Computed properties of Cs4Sn3S3 (Fmm2)

This crystal was built from Cs4Si3Te3 (Fmm2; itself made from Cs2As3 by substitution) by replacing Te by S, then replacing Si by Sn.

The geometry is from r2SCAN (VASP, 500 eV cutoff) under symmetry constraints. Values from PBEsol (GPAW) and the machine-learned potential PET-OMat-S follow a separate relaxation.

Computing times, on virtual CPUs of a shared Intel Xeon server
Method | k-points | One run
r2SCAN (VASP) | 5×5×5 | not given
r2SCAN (GPAW) | 5×5×5 | 24 min on 8 CPUs
PBEsol (GPAW) | 5×5×5 | 3.3 min on 8 CPUs
SCAN (VASP) | 5×5×5 | not given
PET-OMat-S | n/a | under 1 s on 1 CPU
One run is the wall time to compute the 10-atom cell from scratch, at fixed geometry with those k-points, plus any analysis of its bands, orbitals and charges, which differs between methods.

The cell's proportions changed by 23% as it relaxed. A machine-learned potential finds that this structure, once disturbed, distorts and gains at least 37 meV per atom. The formation energy's elemental references include the S8 molecule. The density of states is a broadened average over interpolated bands, and can be 20% or more from the value at the Fermi level itself.

The crystal is orthorhombic (Fmm2). Its primitive cell in fractional coordinates:
a, b, c = 9.698, 9.689, 7.061 Å; α, β, γ = 68.71°, 68.58°, 42.72°
Sn 0.8514 0.3463 0.1486
Sn 0.3463 0.8514 0.6537
Sn 0.1842 0.1842 0.8158
S 0.7051 0.2013 0.2949
S 0.2013 0.7051 0.7987
S 0.6469 0.6469 0.3531
Cs 0.7921 0.7921 0.7079
Cs 0.2921 0.2921 0.2079
Cs 0.7338 0.2468 0.7532
Cs 0.2468 0.7338 0.2662

Formation energy (eV/atom): r2SCAN gives −0.728, PBEsol gives −0.636, PET-OMat-S gives −0.630
Volume per atom (Å³): r2SCAN gives 41.43, PBEsol gives 39.28, PET-OMat-S gives 42.99
Density of states at E_F (states/eV per atom): r2SCAN gives 0.29, PBEsol gives 0.31

It has no band gap in r2SCAN. With 7×7×7 k-points in place of 5×5×5, r2SCAN gives a density of states at E_F of 0.25 states/eV per atom.

At 0 K, PET-OMat-S finds it unstable, with imaginary vibration at the zone centre (down to 26i cm⁻¹).